Relaxed structures: ScIn3C3

In ScIn3C3, every Sc atom was replaced by Ti, Y or Lu. Each began in the structure of ScIn3C3, and the atoms and the lattice relaxed within its symmetry.

ScIn3C3 (P63/mmc), relaxed in PBEsol (our DFT code):
{"group": "P6_3/mmc", "cell": {"a": 3.642, "c": 18.471}, "sites": [["C", "2c", "1/3", "2/3", 0.25], ["C", "4f", "1/3", "2/3", 0.57], ["In", "2d", "1/3", "2/3", 0.75], ["In", "4f", "1/3", "2/3", 0.1198], ["Sc", "2a", 0, 0, 0]]}

ScIn3C3 (P63/mmc), relaxed in SG4 (VASP):
{"group": "P6_3/mmc", "cell": {"a": 3.641, "c": 18.426}, "sites": [["C", "2c", "1/3", "2/3", 0.25], ["C", "4f", "1/3", "2/3", 0.5702], ["In", "2d", "1/3", "2/3", 0.75], ["In", "4f", "1/3", "2/3", 0.1201], ["Sc", "2a", 0, 0, 0]]}

ScIn3C3 (P63/mmc), relaxed in HISS (our DFT code):
{"group": "P6_3/mmc", "cell": {"a": 3.625, "c": 18.524}, "sites": [["C", "2c", "1/3", "2/3", 0.25], ["C", "4f", "1/3", "2/3", 0.5722], ["In", "2d", "1/3", "2/3", 0.75], ["In", "4f", "1/3", "2/3", 0.1208], ["Sc", "2a", 0, 0, 0]]}

TiIn3C3 (P63/mmc), unstable to distortion according to a learned potential, relaxed in HISS (our DFT code) (doubtful: a missing or small moment may come from starting with too little spin, or none):
{"group": "P6_3/mmc", "cell": {"a": 3.517, "c": 19.566}, "sites": [["C", "2c", "1/3", "2/3", 0.25], ["C", "4f", "1/3", "2/3", 0.5599], ["In", "2d", "1/3", "2/3", 0.75], ["In", "4f", "1/3", "2/3", 0.1172], ["Ti", "2a", 0, 0, 0]]}

TiIn3C3 (P63/mmc), unstable to distortion according to a learned potential, relaxed in HSE06 (our DFT code) (doubtful: a missing or small moment may come from starting with too little spin, or none):
{"group": "P6_3/mmc", "cell": {"a": 3.539, "c": 19.69}, "sites": [["C", "2c", "1/3", "2/3", 0.25], ["C", "4f", "1/3", "2/3", 0.5589], ["In", "2d", "1/3", "2/3", 0.75], ["In", "4f", "1/3", "2/3", 0.1172], ["Ti", "2a", 0, 0, 0]]}

YIn3C3 (P63/mmc), relaxed in HISS (our DFT code):
{"group": "P6_3/mmc", "cell": {"a": 3.689, "c": 18.889}, "sites": [["C", "2c", "1/3", "2/3", 0.25], ["C", "4f", "1/3", "2/3", 0.5783], ["In", "2d", "1/3", "2/3", 0.75], ["In", "4f", "1/3", "2/3", 0.1248], ["Y", "2a", 0, 0, 0]]}

YIn3C3 (P63/mmc), relaxed in HSE06 (our DFT code):
{"group": "P6_3/mmc", "cell": {"a": 3.71, "c": 18.99}, "sites": [["C", "2c", "1/3", "2/3", 0.25], ["C", "4f", "1/3", "2/3", 0.5773], ["In", "2d", "1/3", "2/3", 0.75], ["In", "4f", "1/3", "2/3", 0.1244], ["Y", "2a", 0, 0, 0]]}

LuIn3C3 (P63/mmc), relaxed in SG4 (VASP):
{"group": "P6_3/mmc", "cell": {"a": 3.674, "c": 18.719}, "sites": [["C", "2c", "1/3", "2/3", 0.25], ["C", "4f", "1/3", "2/3", 0.5739], ["In", "2d", "1/3", "2/3", 0.75], ["In", "4f", "1/3", "2/3", 0.123], ["Lu", "2a", 0, 0, 0]]}

LuIn3C3 (P63/mmc), relaxed in r2SCAN (our DFT code):
{"group": "P6_3/mmc", "cell": {"a": 3.691, "c": 18.943}, "sites": [["C", "2c", "1/3", "2/3", 0.25], ["C", "4f", "1/3", "2/3", 0.5742], ["In", "2d", "1/3", "2/3", 0.75], ["In", "4f", "1/3", "2/3", 0.123], ["Lu", "2a", 0, 0, 0]]}

LuIn3C3 (P63/mmc), relaxed in HISS (our DFT code):
{"group": "P6_3/mmc", "cell": {"a": 3.664, "c": 18.798}, "sites": [["C", "2c", "1/3", "2/3", 0.25], ["C", "4f", "1/3", "2/3", 0.5762], ["In", "2d", "1/3", "2/3", 0.75], ["In", "4f", "1/3", "2/3", 0.1236], ["Lu", "2a", 0, 0, 0]]}

LuIn3C3 (P63/mmc), relaxed in HSE06 (our DFT code):
{"group": "P6_3/mmc", "cell": {"a": 3.685, "c": 18.918}, "sites": [["C", "2c", "1/3", "2/3", 0.25], ["C", "4f", "1/3", "2/3", 0.5753], ["In", "2d", "1/3", "2/3", 0.75], ["In", "4f", "1/3", "2/3", 0.1234], ["Lu", "2a", 0, 0, 0]]}

TiIn3C3 (P63/mmc), held on the lattice of ScIn3C3, spin-polarized, relaxed in PBEsol (our DFT code):
{"group": "P6_3/mmc", "cell": {"a": 3.643, "c": 18.453}, "sites": [["C", "2c", "1/3", "2/3", 0.25], ["C", "4f", "1/3", "2/3", 0.5649], ["In", "2d", "1/3", "2/3", 0.75], ["In", "4f", "1/3", "2/3", 0.1168], ["Ti", "2a", 0, 0, 0]]}

TiIn3C3 (P63/mmc), held on the lattice of ScIn3C3, spin-polarized, relaxed in HISS (our DFT code):
{"group": "P6_3/mmc", "cell": {"a": 3.625, "c": 18.514}, "sites": [["C", "2c", "1/3", "2/3", 0.25], ["C", "4f", "1/3", "2/3", 0.5692], ["In", "2d", "1/3", "2/3", 0.75], ["In", "4f", "1/3", "2/3", 0.1185], ["Ti", "2a", 0, 0, 0]]}

TiIn3C3 (P63/mmc), held on the lattice of ScIn3C3, spin-polarized, relaxed in HSE06 (our DFT code):
{"group": "P6_3/mmc", "cell": {"a": 3.646, "c": 18.616}, "sites": [["C", "2c", "1/3", "2/3", 0.25], ["C", "4f", "1/3", "2/3", 0.5678], ["In", "2d", "1/3", "2/3", 0.75], ["In", "4f", "1/3", "2/3", 0.118], ["Ti", "2a", 0, 0, 0]]}
